Computed properties of KCeCo2O6 (P4/mmm)

KCeCo2O6 was modelled from KLaCo2O6 (P4/m; itself made from SrCoO3 by substitution) by replacing La by Ce.

VASP relaxed the cell in PBEsol, with PBE PAW potentials (O, K_sv, Co, Ce), a 520 eV cutoff, Gaussian smearing of 0.1 eV. A copy was also relaxed with the machine-learned potential MACE-MPA-0.

Computing times, on virtual CPUs of a shared server
Method | k-points | One run
PBEsol (VASP) | 6×6×9 | 3.9 min on 8 CPUs
MACE-MPA-0 | n/a | under 1 s on 1 CPU
One run is the wall time to compute the 10-atom cell from scratch, at fixed geometry with those k-points, plus any analysis of its bands, orbitals and charges, which differs between methods.

A machine-learned potential finds that this structure, once disturbed, distorts and gains at least 16 meV per atom. PBEsol often misses the gap of magnetic compounds like this one. PBEsol: Without U the 4f levels lie too near the Fermi level. Bulk KCeCo2O6 was computed with parallel spins. At its relaxed geometry under PBEsol, one antiparallel start ends about 165 meV per magnetic atom higher, and no other order was tried.

The crystal is tetragonal (P4/mmm). Its primitive cell in JSON:
{"lattice_angstrom": [[5.4158, 0.0, 0.0], [0.0, 5.4158, 0.0], [0.0, 0.0, 3.591]], "species": ["O", "O", "O", "O", "O", "O", "K", "Co", "Co", "Ce"], "fractional": [[0.221, 0.779, 0.0], [0.779, 0.221, 0.0], [0.221, 0.221, 0.0], [0.779, 0.779, 0.0], [0.0, 0.5, 0.5], [0.5, 0.0, 0.5], [0.5, 0.5, 0.5], [0.5, 0.0, 0.0], [0.0, 0.5, 0.0], [0.0, 0.0, 0.5]]}

Method | Formation energy (eV/atom) | Spin moment per atom (μB) | Volume per atom (Å³) | Bulk modulus (GPa)
PBEsol | −1.810 | 0.33 | 10.53 | n/a
MACE-MPA-0 | n/a | n/a | 11.23 | 142

It has no band gap in PBEsol, and the states at the Fermi level are mainly Co d and O p.

At 0 K, MACE-MPA-0 finds it unstable, with imaginary vibration at the zone centre (down to 131i cm⁻¹).